Relaxed structures: CdO

One point defect at a time was put into CdO: O vacancy (site 2 of 2); Cd vacancy (site 2 of 2); Cd interstitial. The perfect cell has 24 atoms. Its lattice was held, and the atoms relaxed.

CdO (Pmmn), relaxed in PBEsol:
{"group": "Pmmn", "origin": 2, "cell": {"a": 3.695, "b": 11.174, "c": 5.087}, "sites": [["Cd", "2a", 0.25, 0.25, 0.1311], ["Cd", "4e", 0.25, 0.5996, 0.3695], ["O", "2b", 0.25, 0.75, 0.1044], ["O", "4e", 0.25, 0.0969, 0.3917]]}

A neutral O vacancy (site 2 of 2) in CdO (Pmmn), 24-atom cell, relaxed in r2SCAN (doubtful):
23
Lattice="-3.746 0 -4.9279 3.746 0 -4.9279 0 -11.3926 0" pbc="T T T"
Cd 0.141 -7.32 -6.95
O 0.018 -9.565 -6.843
O 0.002 -1.756 -6.844
Cd -0.04 -3.982 -6.708
Cd -0.006 -11.378 -5.578
O -0.07 -5.748 -5.42
O 1.873 -11.344 -4.391
O -1.873 -0.018 -4.382
Cd 1.873 -5.678 -4.344
Cd -1.873 -5.923 -4.102
Cd 1.873 -9.594 -3.118
Cd -1.873 -1.815 -3.129
Cd 1.873 -1.723 -3.128
Cd -1.873 -9.722 -3.021
O 1.873 -7.407 -2.986
O 1.873 -3.923 -3.039
O -1.873 -4.021 -2.946
Cd -0.141 -7.32 -2.022
O -0.018 -9.565 -1.916
O -0.002 -1.756 -1.916
Cd 0.04 -3.982 -1.78
Cd 0.006 -11.378 -0.651
O 0.07 -5.748 -0.492

A neutral O vacancy (site 2 of 2) in CdO (Pmmn), 24-atom cell, relaxed in PBEsol:
23
Lattice="-3.6948 0 -5.0867 3.6948 0 -5.0867 0 -11.1744 0" pbc="T T T"
Cd 0.156 -7.156 -7.174
O 0.017 -9.389 -7.077
O 0.004 -1.707 -7.076
Cd -0.04 -3.928 -6.933
Cd -0.002 -11.158 -5.76
O -0.066 -5.645 -5.587
O 1.847 -11.122 -4.539
Cd 1.847 -5.569 -4.474
O -1.847 -0.021 -4.54
Cd -1.847 -5.802 -4.251
Cd 1.847 -9.421 -3.213
Cd -1.847 -1.764 -3.225
Cd 1.847 -1.665 -3.215
Cd -1.847 -9.58 -3.108
O 1.847 -7.243 -3.06
O 1.847 -3.859 -3.119
O -1.847 -3.958 -3.029
Cd -0.156 -7.156 -2.087
O -0.017 -9.389 -1.99
O -0.004 -1.707 -1.989
Cd 0.04 -3.928 -1.846
Cd 0.002 -11.158 -0.673
O 0.066 -5.645 -0.501

A neutral Cd vacancy (site 2 of 2) in CdO (Pmmn), 24-atom cell, spin-polarized, relaxed in r2SCAN (doubtful):
23
Lattice="-3.746 0 -4.9279 3.746 0 -4.9279 0 -11.3926 0" pbc="T T T"
O 1.873 -4.493 -7.123
O -0.094 -9.615 -6.935
Cd -0.193 -7.381 -6.761
Cd -0.167 -3.936 -6.736
O -0.503 -1.813 -6.653
Cd -0.124 -11.368 -5.612
O -0.236 -5.708 -5.403
Cd 1.873 -5.661 -4.71
O 1.873 -11.39 -4.631
O -1.873 -11.046 -4.424
Cd -1.873 -5.694 -3.982
Cd 1.873 -1.803 -3.484
Cd 1.873 -9.634 -3.351
O 1.873 -7.424 -3.286
O 1.873 -3.973 -3.269
Cd -1.873 -9.576 -2.968
O -1.873 -7.449 -2.664
O 0.094 -9.615 -2.007
Cd 0.193 -7.381 -1.833
Cd 0.167 -3.936 -1.808
O 0.503 -1.813 -1.725
Cd 0.124 -11.368 -0.684
O 0.236 -5.708 -0.475

A neutral Cd vacancy (site 2 of 2) in CdO (Pmmn), 24-atom cell, spin-polarized, relaxed in PBEsol:
23
Lattice="-3.6948 0 -5.0867 3.6948 0 -5.0867 0 -11.1744 0" pbc="T T T"
O 0.006 -9.441 -7.086
Cd -0.005 -7.217 -7.01
Cd 0.001 -3.822 -6.993
O -0.191 -1.724 -6.954
Cd -0.012 0 -5.742
O -0.041 -5.563 -5.634
O -1.847 -10.908 -4.718
O 1.847 -11.134 -4.582
Cd -1.847 -5.671 -4.454
Cd 1.847 -5.561 -4.507
Cd 1.847 -1.66 -3.275
Cd -1.847 -9.543 -3.173
Cd 1.847 -9.478 -3.186
O 1.847 -3.867 -3.155
O -1.847 -7.365 -3.099
O 1.847 -7.267 -3.145
O -1.847 -4.423 -2.742
O -0.006 -9.441 -1.999
Cd 0.005 -7.217 -1.923
Cd -0.001 -3.822 -1.906
O 0.191 -1.724 -1.868
Cd 0.012 0 -0.656
O 0.041 -5.563 -0.547

A neutral Cd interstitial in CdO (Pmmn), 24-atom cell, relaxed in r2SCAN (doubtful):
25
Lattice="-3.746 0 -4.9279 3.746 0 -4.9279 0 -11.3926 0" pbc="T T T"
Cd 0.047 -7.29 -7.08
Cd -1.873 -9.853 -6.941
O 0.103 -1.704 -6.93
Cd 0.081 -3.927 -6.846
O 0.278 -9.535 -6.478
O 0.068 -5.709 -5.6
Cd 0.219 -0.208 -5.409
Cd 1.873 -8.91 -4.99
O -1.873 -11.303 -4.672
Cd -1.873 -5.66 -4.554
Cd 1.873 -5.591 -4.345
O 1.873 -11.043 -4.005
Cd -1.873 -1.729 -3.368
O -1.873 -7.52 -3.344
Cd -1.873 -9.712 -3.215
O 1.873 -7.658 -3.213
O -1.873 -3.921 -3.236
O 1.873 -3.905 -2.995
Cd 1.873 -1.68 -2.986
Cd -0.047 -7.29 -2.152
O -0.103 -1.704 -2.002
Cd -0.081 -3.927 -1.918
O -0.278 -9.535 -1.55
O -0.068 -5.709 -0.672
Cd -0.219 -0.208 -0.481

A neutral Cd interstitial in CdO (Pmmn), 24-atom cell, relaxed in PBEsol:
25
Lattice="-3.6948 0 -5.0867 3.6948 0 -5.0867 0 -11.1744 0" pbc="T T T"
Cd -1.847 -9.665 -7.344
Cd 0.014 -7.118 -7.314
Cd 0.037 -3.881 -7.064
O 0.059 -1.677 -7.114
O 0.253 -9.349 -6.709
O 0.033 -5.61 -5.769
Cd 0.146 -0.19 -5.591
Cd 1.847 -8.702 -5.22
O -1.847 -11.138 -4.667
Cd -1.847 -5.546 -4.643
Cd 1.847 -5.473 -4.542
O 1.847 -10.843 -4.234
O 1.847 -7.514 -3.387
O -1.847 -7.353 -3.385
Cd -1.847 -9.533 -3.267
O -1.847 -3.88 -3.252
Cd -1.847 -1.698 -3.349
O 1.847 -3.836 -3.151
Cd 1.847 -1.623 -3.128
Cd -0.014 -7.118 -2.227
Cd -0.037 -3.881 -1.978
O -0.059 -1.677 -2.027
O -0.253 -9.349 -1.622
O -0.033 -5.61 -0.682
Cd -0.146 -0.19 -0.505
